Relaxed structures: InGa6AlSb8

One point defect at a time was put into InGa6AlSb8: Ga vacancy (site 1 of 6); Sb vacancy (site 3 of 8); Sb vacancy (site 7 of 8). The perfect cell has 32 atoms. Its lattice was held, and the atoms relaxed.

InGa6AlSb8 (P1), relaxed in r2SCAN:
32
Lattice="-7.2578 2.19 0 0 8.76 0 -4.6187 -2.19 -14.9313" pbc="T T T"
Sb -9.282 0 -14.495
Sb -9.282 4.38 -14.495
Ga -8.609 2.19 -13.118
Ga -8.609 6.57 -13.118
Sb -5.992 2.189 -12.759
Sb -5.992 6.569 -12.759
In -5.264 -0.002 -11.202
In -5.264 4.378 -11.202
Sb -9.756 2.191 -10.707
Sb -9.756 6.571 -10.707
Ga -9.197 4.38 -9.286
Ga -9.197 8.76 -9.286
Sb -6.609 0.001 -8.735
Sb -6.609 4.381 -8.735
Al -5.926 2.19 -7.386
Al -5.926 6.57 -7.386
Sb -3.281 2.19 -6.971
Sb -3.281 6.57 -6.971
Ga -2.629 0 -5.578
Ga -2.629 4.38 -5.578
Sb -7.267 2.19 -5.084
Sb -7.267 6.57 -5.084
Ga -6.608 4.379 -3.723
Ga -6.608 8.759 -3.723
Sb -3.977 4.381 -3.267
Sb -3.977 8.761 -3.267
Ga -3.32 2.19 -1.88
Ga -3.32 6.57 -1.88
Sb -0.685 2.191 -1.439
Sb -0.685 6.571 -1.439
Ga -7.272 2.19 -0.087
Ga -7.272 6.57 -0.087

InGa6AlSb8 (P1), relaxed in PBEsol:
32
Lattice="-7.231 2.1825 0.0018 0 8.7299 0 -4.5977 -2.1825 -14.8762" pbc="T T T"
Sb -9.241 0 -14.441
Sb -9.241 4.365 -14.441
Ga -8.577 2.182 -13.068
Ga -8.577 6.547 -13.068
Sb -5.967 2.181 -12.712
Sb -5.967 6.546 -12.712
In -5.24 -0.002 -11.157
In -5.24 4.362 -11.157
Sb -9.718 2.183 -10.667
Sb -9.718 6.548 -10.667
Ga -9.166 4.365 -9.251
Ga -9.166 8.73 -9.251
Sb -6.585 0.001 -8.706
Sb -6.585 4.366 -8.706
Al -5.9 2.183 -7.357
Al -5.9 6.548 -7.357
Sb -3.263 2.183 -6.945
Sb -3.263 6.548 -6.945
Ga -2.619 0 -5.557
Ga -2.619 4.365 -5.557
Sb -7.24 2.182 -5.062
Sb -7.24 6.547 -5.062
Ga -6.58 4.364 -3.707
Ga -6.58 8.729 -3.707
Sb -3.96 4.366 -3.255
Sb -3.96 8.731 -3.255
Ga -3.307 2.183 -1.873
Ga -3.307 6.548 -1.873
Sb -0.683 2.183 -1.434
Sb -0.683 6.548 -1.434
Ga -7.241 2.182 -0.084
Ga -7.241 6.547 -0.084

A neutral Ga vacancy (site 1 of 6) in InGa6AlSb8 (P1), 32-atom cell, relaxed in r2SCAN:
31
Lattice="-7.2578 2.19 0 0 8.76 0 -4.6187 -2.19 -14.9313" pbc="T T T"
Sb -9.52 0.01 -14.507
Sb -9.318 4.388 -14.472
Sb -5.786 6.637 -13.375
Ga -8.635 2.145 -13.162
Ga -8.519 6.644 -13.237
Sb -6.015 2.207 -12.751
In -5.227 4.545 -11.383
In -5.282 -0.117 -11.322
Sb -9.694 6.596 -10.79
Sb -9.776 2.188 -10.727
Ga -9.198 4.397 -9.323
Ga -9.196 8.76 -9.294
Sb -6.595 -0.037 -8.764
Sb -6.576 4.427 -8.821
Al -5.909 2.205 -7.443
Al -5.947 6.555 -7.317
Sb -3.264 2.194 -6.972
Sb -3.281 6.559 -6.947
Ga -2.639 -0.002 -5.545
Ga -2.63 4.369 -5.535
Sb -7.262 2.177 -5.076
Sb -7.281 6.54 -4.939
Ga -6.622 4.293 -3.564
Ga -6.63 8.789 -3.596
Sb -3.962 4.342 -3.199
Sb -3.98 8.758 -3.207
Ga -3.293 6.55 -1.824
Ga -3.327 2.171 -1.748
Sb -0.691 2.019 -1.161
Sb -0.696 6.705 -1.24
Ga -0.063 4.386 -0.107

A neutral Ga vacancy (site 1 of 6) in InGa6AlSb8 (P1), 32-atom cell, relaxed in PBEsol:
31
Lattice="-7.231 2.1825 0.0018 0 8.7299 0 -4.5977 -2.1825 -14.8762" pbc="T T T"
Sb -9.552 0.004 -14.473
Sb -9.283 4.376 -14.416
Sb -5.741 6.608 -13.372
Ga -8.478 6.635 -13.203
Ga -8.615 2.122 -13.13
Sb -5.998 2.186 -12.719
In -5.219 4.531 -11.351
In -5.273 -0.14 -11.284
Sb -9.664 6.575 -10.766
Sb -9.746 2.179 -10.695
Ga -9.168 4.384 -9.297
Ga -9.169 8.728 -9.265
Sb -6.551 4.416 -8.794
Sb -6.574 -0.042 -8.732
Al -5.885 2.198 -7.42
Al -5.926 6.531 -7.273
Sb -3.245 2.188 -6.946
Sb -3.263 6.539 -6.916
Ga -2.622 0.002 -5.521
Ga -2.615 4.355 -5.509
Sb -7.226 2.173 -5.049
Sb -7.251 6.518 -4.893
Ga -6.598 8.766 -3.567
Ga -6.585 4.278 -3.531
Sb -3.929 4.329 -3.17
Sb -3.956 8.731 -3.186
Ga -3.259 6.536 -1.805
Ga -3.306 2.16 -1.721
Sb -0.669 6.743 -1.201
Sb -0.672 1.966 -1.129
Ga -0.067 4.374 -0.133

A neutral Sb vacancy (site 3 of 8) in InGa6AlSb8 (P1), 32-atom cell, relaxed in r2SCAN:
31
Lattice="-7.2578 2.19 0 0 8.76 0 -4.6187 -2.19 -14.9313" pbc="T T T"
Ga -4.707 2.09 -14.84
Sb -9.268 -0.015 -14.5
Sb -9.304 4.329 -14.49
Ga -8.587 6.513 -13.147
Ga -8.673 2.17 -13.042
Sb -5.995 6.656 -12.648
Sb -6.06 1.876 -12.479
In -5.271 4.295 -11.34
Sb -9.758 6.595 -10.751
Sb -10.057 2.163 -10.721
In -5.915 -0.282 -10.315
Ga -8.826 8.844 -9.528
Ga -9.25 4.344 -9.427
Sb -6.636 4.43 -8.849
Al -5.742 6.752 -7.749
Al -5.82 2.552 -7.199
Sb -3.071 6.588 -7.19
Sb -3.213 2.201 -7.021
Ga -2.551 4.444 -5.659
Ga -2.657 -0.032 -5.63
Sb -7.131 6.671 -5.321
Sb -7.295 2.177 -5.044
Ga -6.549 4.474 -3.825
Ga -6.607 8.716 -3.663
Sb -3.914 4.394 -3.338
Sb -3.962 8.749 -3.28
Ga -3.31 2.197 -1.904
Ga -3.327 6.553 -1.872
Sb -0.664 2.206 -1.492
Sb -0.706 6.523 -1.32
Ga -7.269 2.224 -0.045

A neutral Sb vacancy (site 3 of 8) in InGa6AlSb8 (P1), 32-atom cell, relaxed in PBEsol:
31
Lattice="-7.231 2.1825 0.0018 0 8.7299 0 -4.5977 -2.1825 -14.8762" pbc="T T T"
Ga -4.667 2.088 -14.778
Sb -9.214 0.014 -14.442
Sb -9.234 4.349 -14.418
Ga -8.52 6.545 -13.063
Ga -8.609 2.187 -12.973
Sb -5.931 6.766 -12.556
Sb -5.988 1.844 -12.396
In -5.205 4.344 -11.277
Sb -10.075 2.217 -10.702
Sb -9.66 6.671 -10.659
In -5.904 -0.214 -10.005
Ga -9.202 4.368 -9.39
Ga -8.765 8.985 -9.415
Sb -6.605 4.349 -8.813
Al -5.714 6.658 -7.705
Al -5.946 2.158 -7.455
Sb -3.06 6.55 -7.146
Sb -3.286 2.146 -7.045
Ga -2.575 4.366 -5.673
Ga -2.644 -0.033 -5.615
Sb -7.124 6.605 -5.315
Sb -7.254 2.126 -5.108
Ga -6.515 4.405 -3.863
Ga -6.613 8.675 -3.668
Sb -3.897 4.374 -3.336
Sb -3.964 8.722 -3.281
Ga -3.291 2.188 -1.9
Ga -3.316 6.542 -1.872
Sb -0.644 2.201 -1.517
Sb -0.703 6.51 -1.307
Ga -7.234 2.244 -0.031

A neutral Sb vacancy (site 7 of 8) in InGa6AlSb8 (P1), 32-atom cell, relaxed in r2SCAN:
31
Lattice="-7.2578 2.19 0 0 8.76 0 -4.6187 -2.19 -14.9313" pbc="T T T"
Sb -9.241 4.579 -14.839
Sb -9.365 0.065 -14.46
Ga -8.643 2.39 -13.261
Ga -8.628 6.556 -13.14
Sb -6.025 2.197 -12.787
Sb -6.006 6.556 -12.745
In -5.272 0.001 -11.202
In -5.272 4.348 -11.166
Sb -9.743 2.204 -10.766
Sb -9.752 6.489 -10.668
Ga -9.17 8.738 -9.325
Ga -9.185 4.274 -9.164
Sb -6.588 -0.069 -8.718
Sb -6.573 4.265 -8.661
Al -5.902 6.486 -7.351
Al -5.86 2.064 -7.286
Sb -3.245 6.464 -6.964
Sb -3.209 1.894 -6.751
Ga -2.62 4.234 -5.605
Ga -2.537 -0.377 -5.166
Sb -7.254 6.5 -5.054
Sb -7.071 1.896 -4.9
Ga -6.62 4.258 -3.784
Ga -6.303 8.474 -3.419
Sb -4.013 4.619 -3.342
Ga -3.811 7.357 -2.786
Ga -3.193 2.809 -1.599
Sb -0.949 6.629 -1.567
Sb -0.633 2.238 -1.434
Ga -0.055 4.552 -0.121
Ga -0.113 8.709 -0.138

A neutral Sb vacancy (site 7 of 8) in InGa6AlSb8 (P1), 32-atom cell, relaxed in PBEsol:
31
Lattice="-7.231 2.1825 0.0018 0 8.7299 0 -4.5977 -2.1825 -14.8762" pbc="T T T"
Sb -9.164 4.572 -14.844
Sb -9.336 0.057 -14.41
Ga -8.611 2.392 -13.24
Ga -8.596 6.522 -13.095
Sb -5.994 2.184 -12.761
Sb -5.978 6.535 -12.699
In -5.239 0.005 -11.15
In -5.252 4.326 -11.12
Sb -9.691 2.203 -10.739
Sb -9.714 6.457 -10.627
Ga -9.142 8.71 -9.288
Ga -9.153 4.257 -9.109
Sb -6.564 -0.068 -8.684
Sb -6.544 4.246 -8.62
Al -5.874 6.465 -7.308
Al -5.831 2.051 -7.237
Sb -3.223 6.451 -6.931
Sb -3.188 1.855 -6.708
Ga -2.613 4.21 -5.584
Ga -2.537 -0.392 -5.083
Sb -7.232 6.491 -5.019
Sb -7.045 1.859 -4.859
Ga -6.586 4.236 -3.78
Sb -3.993 4.645 -3.323
Ga -6.262 8.436 -3.349
Ga -3.821 7.399 -2.826
Ga -3.175 2.814 -1.595
Sb -1.024 6.596 -1.583
Sb -0.616 2.229 -1.433
Ga -0.123 8.655 -0.152
Ga -7.266 6.732 -0.143
